RuCoNiAl6 (P3m1)

RuCoNiAl6 was built from RuCoNiSi6 (P3m1; itself made from NiSi2 by substitution) by replacing Si by Al.

Method
PBEsol: plane-wave DFT (VASP), gave the structure
MACE-MPA-0: machine-learned potential, relaxed for itself

Computing times, on virtual CPUs of a shared server
Method | k-points | One run
PBEsol (VASP) | 9×9×3 | 3.9 min on 1 CPU
MACE-MPA-0 | n/a | under 1 s on 1 CPU
One run is the wall time to compute the 9-atom cell from scratch, at fixed geometry with those k-points, plus any analysis of its bands, orbitals and charges, which differs between methods.

The density of states is a broadened average over interpolated bands, and can be 20% or more from the value at the Fermi level itself. The properties listed below are for a state with no moment on Co or Ni.

Structure
{"space_group": "P3m1 (No. 156)", "abc_angstrom": [4.021, 4.021, 9.86], "angles": [90, 90, 120], "sites": [["Al", "1c", 0.6667, 0.3333, 0.924], ["Al", "1a", 0, 0, 0.7573], ["Al", "1b", 0.3333, 0.6667, 0.5749], ["Al", "1c", 0.6667, 0.3333, 0.4062], ["Al", "1a", 0, 0, 0.251], ["Al", "1b", 0.3333, 0.6667, 0.0861], ["Co", "1b", 0.3333, 0.6667, 0.3307], ["Ni", "1a", 0, 0, 0.0043], ["Ru", "1c", 0.6667, 0.3333, 0.6655]]}

Properties
Property | PBEsol | MACE-MPA-0
Formation energy (eV/atom) | −0.330 | −0.361
Volume per atom (Å³) | 15.34 | 15.71
Bulk modulus (GPa) | n/a | 109
Density of states at E_F (states/eV per atom) | 0.52 | n/a

It has no band gap in PBEsol.

Stability
At 0 K, MACE-MPA-0 finds no imaginary vibration in a supercell of 36 atoms.